Relaxed structures: BaTi3O6

In BaTi3O6, every Ti atom was replaced by Zr or Hf. Each began in the structure of BaTi3O6, and the atoms and the lattice relaxed within its symmetry.

BaHf3O6 (P4/mmm), unstable to distortion according to a learned potential, relaxed in PBEsol (VASP):
{"group": "P4/mmm", "cell": {"a": 4.086, "c": 8.098}, "sites": [["Ba", "1d", 0.5, 0.5, 0.5], ["Hf", "1c", 0.5, 0.5, 0], ["Hf", "2g", 0, 0, 0.241], ["O", "1a", 0, 0, 0], ["O", "1b", 0, 0, 0.5], ["O", "4i", 0, 0.5, 0.2184]]}

BaZr3O6 (P4/mmm), held on the lattice of BaTi3O6, relaxed in PBEsol (VASP):
{"group": "P4/mmm", "cell": {"a": 3.921, "c": 7.638}, "sites": [["Ba", "1d", 0.5, 0.5, 0.5], ["O", "1a", 0, 0, 0], ["O", "1b", 0, 0, 0.5], ["O", "4i", 0, 0.5, 0.2054], ["Zr", "1c", 0.5, 0.5, 0], ["Zr", "2g", 0, 0, 0.2449]]}
